Crystal record: Ti2AlSiGe (Imm2)

Ti2AlSiGe was derived from Hf2AlSi2 (Immm) by replacing 50% of the Si by Ge in an ordered pattern, then replacing Hf by Ti.

We optimised the atoms and lattice with plane-wave r2SCAN in our DFT code, keeping the symmetry. We then ran RPA@r2SCAN (VASP) on the result. For comparison we relaxed it with the hybrid HSE06 (our DFT code) and PBEsol (our DFT code).

Computing times, on virtual CPUs of a shared AMD EPYC server
Method | k-points | One run
r2SCAN (our DFT code) | 11×11×11 | 84 s on 1 CPU
PBEsol (our DFT code) | 11×11×11 | 43 s on 1 CPU
r2SCAN+SOC (our DFT code) | 11×11×11 | 1.7 min on 2 CPUs
HSE06 (our DFT code) | 9×9×9 | 50 s on 6 CPUs
RPA@r2SCAN (VASP) | n/a | not given
PBEsol+DMFT (w2dynamics) | 10×10×10 | not given
One run is the wall time to compute the 5-atom cell from scratch, at fixed geometry with those k-points, plus any analysis of its bands, orbitals and charges, which differs between methods. The RPA's time for a cell covers about twenty starts of its program, on the primitive cell and several k-meshes, which count as one run. DMFT's k-points and times are for primitive cells, which can have fewer atoms, and one run covers its bands and all the iterations of its loop.

The RPA's numerical error is about 5 meV per atom in a crystal with a clear gap and 15 in one without, or at times three times that, so it doesn't resolve smaller differences. HSE06 tends to make a metal's bands too wide and its moments too large, so a GGA is often nearer to measurement. The density of states is a broadened average over interpolated bands, and can be 20% or more from the value at the Fermi level itself.

Orthorhombic, Imm2 (No. 44), with a = 3.812 Å, b = 7.335 Å, c = 5.520 Å
Al 2b (0, 1/2, 0.491)
Ge 2a (0, 0, 0.285)
Si 2a (0, 0, 0.716)
Ti 4d (0, 0.294, 0.004)

Property | Method and value
Formation energy (eV/atom) | r2SCAN gives −0.522, HSE06 gives −0.518, PBEsol gives −0.554, RPA@r2SCAN gives −0.465
Volume per atom (Å³) | r2SCAN gives 15.43, HSE06 gives 15.30, PBEsol gives 15.24
Bulk modulus (GPa) | HSE06 gives 140, PBEsol gives 134
Density of states at E_F (states/eV per atom) | r2SCAN gives 0.49, HSE06 gives 0.35, PBEsol gives 0.52
Shear modulus (GPa) | HSE06 gives 84, PBEsol gives 78
Debye temperature from elasticity (K) | HSE06 gives 553, PBEsol gives 535
Highest phonon at Γ (cm⁻¹) | r2SCAN gives 460, HSE06 gives 466, PBEsol gives 455

It has no band gap in r2SCAN, and the states at the Fermi level are mainly Ti d. It has none in HSE06 either. The machine-learned potential PET-OMat-S disagrees on the shear modulus, giving 54 GPa. Dynamical mean-field theory (PBEsol+DMFT in w2dynamics; U = 3.7 eV and J = 0.57 eV on Ti d) describes the paramagnet at 600 K. Such results depend on U and J. The paramagnet is a Fermi liquid. It has a mass enhancement of 1.2 and no large unscreened d moment.

At 0 K, r2SCAN finds no imaginary vibration at the zone centre.